Relaxed structures: Mg3Ni5O8

In Mg3Ni5O8, one Ni atom in 10 (site 1 of 3) was replaced by Pd or Pt. All runs used one cell of 32 atoms, in which the atoms and the lattice relaxed.

Mg3Ni5O8 (R-3m), spin-polarized, not the ground state, relaxed in r2SCAN+rVV10:
{"group": "R-3m", "cell": {"a": 5.921, "c": 14.382}, "sites": [["Mg", "9d", 0, 0.5, 0.5], ["Ni", "3a", 0, 0, 0], ["Ni", "3b", 0, 0, 0.5], ["Ni", "9e", 0, 0.5, 0], ["O", "6c", 0, 0, 0.2489], ["O", "18h", 0.0006, 0.5003, 0.7503]]}

Mg3Ni5O8 (R-3m), spin-polarized, not the ground state, relaxed in HISS:
{"group": "R-3m", "cell": {"a": 5.915, "c": 14.408}, "sites": [["Mg", "9d", 0, 0.5, 0.5], ["Ni", "3a", 0, 0, 0], ["Ni", "3b", 0, 0, 0.5], ["Ni", "9e", 0, 0.5, 0], ["O", "6c", 0, 0, 0.2492], ["O", "18h", 0.0005, 0.5002, 0.7502]]}

Pd substituting for Ni (site 1 of 3) in Mg3Ni5O8 (R-3m), 1 in 10, spin-polarized, not the ground state, relaxed in r2SCAN:
{"group": "R-3m", "cell": {"a": 5.965, "c": 29.014}, "sites": [["Mg", "18h", 0.0013, 0.5006, 0.2492], ["Ni", "3b", 0, 0, 0.5], ["Ni", "6c", 0, 0, 0.2486], ["Ni", "9d", 0, 0.5, 0.5], ["Ni", "9e", 0, 0.5, 0], ["O", "6c", 0, 0, 0.1244], ["O", "6c", 0, 0, 0.3754], ["O", "18h", 0.0025, 0.5012, 0.1255], ["O", "18h", 0.0149, 0.5075, 0.3774], ["Pd", "3a", 0, 0, 0]]}

Pd substituting for Ni (site 1 of 3) in Mg3Ni5O8 (R-3m), 1 in 10, spin-polarized, not the ground state, relaxed in PBEsol:
{"group": "R-3m", "cell": {"a": 5.95, "c": 28.71}, "sites": [["Mg", "18h", 0.0011, 0.5006, 0.2493], ["Ni", "3b", 0, 0, 0.5], ["Ni", "6c", 0, 0, 0.2484], ["Ni", "9d", 0, 0.5, 0.5], ["Ni", "9e", 0, 0.5, 0], ["O", "6c", 0, 0, 0.1245], ["O", "6c", 0, 0, 0.3752], ["O", "18h", 0.0016, 0.5008, 0.126], ["O", "18h", 0.0203, 0.5101, 0.3775], ["Pd", "3a", 0, 0, 0]]}

Pd substituting for Ni (site 1 of 3) in Mg3Ni5O8 (R-3m), 1 in 10, spin-polarized, not the ground state, relaxed in r2SCAN+rVV10:
{"group": "R-3m", "cell": {"a": 5.948, "c": 28.934}, "sites": [["Mg", "18h", 0.0012, 0.5006, 0.2493], ["Ni", "3b", 0, 0, 0.5], ["Ni", "6c", 0, 0, 0.2485], ["Ni", "9d", 0, 0.5, 0.5], ["Ni", "9e", 0, 0.5, 0], ["O", "6c", 0, 0, 0.1244], ["O", "6c", 0, 0, 0.3754], ["O", "18h", 0.0026, 0.5013, 0.1255], ["O", "18h", 0.0149, 0.5074, 0.3775], ["Pd", "3a", 0, 0, 0]]}

Pd substituting for Ni (site 1 of 3) in Mg3Ni5O8 (R-3m), 1 in 10, spin-polarized, not the ground state, relaxed in HSE06:
{"group": "R-3m", "cell": {"a": 5.967, "c": 29.067}, "sites": [["Mg", "18h", 0.0012, 0.5006, 0.2493], ["Ni", "3b", 0, 0, 0.5], ["Ni", "6c", 0, 0, 0.2486], ["Ni", "9d", 0, 0.5, 0.5], ["Ni", "9e", 0, 0.5, 0], ["O", "6c", 0, 0, 0.1245], ["O", "6c", 0, 0, 0.3753], ["O", "18h", 0.0023, 0.5011, 0.1254], ["O", "18h", 0.0127, 0.5064, 0.3772], ["Pd", "3a", 0, 0, 0]]}

Pd substituting for Ni (site 1 of 3) in Mg3Ni5O8 (R-3m), 1 in 10, spin-polarized, not the ground state, relaxed in HISS:
{"group": "R-3m", "cell": {"a": 5.946, "c": 28.998}, "sites": [["Mg", "18h", 0.0013, 0.5006, 0.2493], ["Ni", "3b", 0, 0, 0.5], ["Ni", "6c", 0, 0, 0.2487], ["Ni", "9d", 0, 0.5, 0.5], ["Ni", "9e", 0, 0.5, 0], ["O", "6c", 0, 0, 0.1246], ["O", "6c", 0, 0, 0.3752], ["O", "18h", 0.002, 0.501, 0.1255], ["O", "18h", 0.0123, 0.5062, 0.377], ["Pd", "3a", 0, 0, 0]]}

Pt substituting for Ni (site 1 of 3) in Mg3Ni5O8 (R-3m), 1 in 10, spin-polarized, not the ground state, relaxed in r2SCAN:
{"group": "C2/m", "cell": {"a": 10.511, "b": 5.919, "c": 10.467, "beta": 112.02}, "sites": [["Mg", "4i", 0.2463, 0.5, 0.2541], ["Mg", "8j", 0.01, 0.2539, 0.7487], ["Ni", "2a", 0, 0, 0], ["Ni", "2c", 0, 0, 0.5], ["Ni", "2d", 0, 0.5, 0.5], ["Ni", "4e", 0.25, 0.25, 0], ["Ni", "4f", 0.25, 0.25, 0.5], ["Ni", "4i", 0.2414, 0, 0.2596], ["O", "4i", 0.1181, 0, 0.3752], ["O", "4i", 0.1204, 0.5, 0.3734], ["O", "4i", 0.1298, 0, 0.8735], ["O", "4i", 0.153, 0.5, 0.8554], ["O", "8j", 0.1162, 0.2519, 0.1282], ["O", "8j", 0.1288, 0.2472, 0.6214], ["Pt", "2b", 0, 0.5, 0]]}

Pt substituting for Ni (site 1 of 3) in Mg3Ni5O8 (R-3m), 1 in 10, spin-polarized, not the ground state, relaxed in PBEsol (doubtful):
{"group": "C2/m", "cell": {"a": 10.401, "b": 5.933, "c": 10.259, "beta": 110.94}, "sites": [["Mg", "4i", 0.2498, 0.5, 0.2539], ["Mg", "8j", 0.0051, 0.2517, 0.7479], ["Ni", "2a", 0, 0, 0], ["Ni", "2c", 0, 0, 0.5], ["Ni", "2d", 0, 0.5, 0.5], ["Ni", "4e", 0.25, 0.25, 0], ["Ni", "4f", 0.25, 0.25, 0.5], ["Ni", "4i", 0.2455, 0, 0.2593], ["O", "4i", 0.1228, 0.5, 0.3736], ["O", "4i", 0.123, 0, 0.3759], ["O", "4i", 0.127, 0, 0.8742], ["O", "4i", 0.1472, 0.5, 0.8576], ["O", "8j", 0.1225, 0.2487, 0.1266], ["O", "8j", 0.1255, 0.2475, 0.6203], ["Pt", "2b", 0, 0.5, 0]]}

Pt substituting for Ni (site 1 of 3) in Mg3Ni5O8 (R-3m), 1 in 10, spin-polarized, not the ground state, relaxed in r2SCAN+rVV10:
{"group": "C2/m", "cell": {"a": 10.475, "b": 5.905, "c": 10.43, "beta": 111.95}, "sites": [["Mg", "4i", 0.2465, 0.5, 0.754], ["Mg", "8j", 0.0098, 0.254, 0.2487], ["Ni", "2a", 0, 0, 0], ["Ni", "2b", 0, 0.5, 0], ["Ni", "2c", 0, 0, 0.5], ["Ni", "4e", 0.25, 0.25, 0], ["Ni", "4f", 0.25, 0.25, 0.5], ["Ni", "4i", 0.2414, 0, 0.7597], ["O", "4i", 0.1181, 0, 0.8753], ["O", "4i", 0.1206, 0.5, 0.8734], ["O", "4i", 0.1295, 0, 0.3735], ["O", "4i", 0.1528, 0.5, 0.3555], ["O", "8j", 0.1166, 0.2517, 0.6283], ["O", "8j", 0.1286, 0.2473, 0.1214], ["Pt", "2d", 0, 0.5, 0.5]]}

Pt substituting for Ni (site 1 of 3) in Mg3Ni5O8 (R-3m), 1 in 10, spin-polarized, not the ground state, relaxed in HISS:
{"group": "C2/m", "cell": {"a": 10.487, "b": 5.889, "c": 10.482, "beta": 112.22}, "sites": [["Mg", "4i", 0.2454, 0.5, 0.7543], ["Mg", "8j", 0.0108, 0.2541, 0.2486], ["Ni", "2a", 0, 0, 0], ["Ni", "2b", 0, 0.5, 0], ["Ni", "2c", 0, 0, 0.5], ["Ni", "4e", 0.25, 0.25, 0], ["Ni", "4f", 0.25, 0.25, 0.5], ["Ni", "4i", 0.2406, 0, 0.7591], ["O", "4i", 0.1187, 0, 0.8749], ["O", "4i", 0.1201, 0.5, 0.874], ["O", "4i", 0.1307, 0, 0.3739], ["O", "4i", 0.154, 0.5, 0.356], ["O", "8j", 0.1142, 0.2534, 0.6279], ["O", "8j", 0.1292, 0.247, 0.1211], ["Pt", "2d", 0, 0.5, 0.5]]}
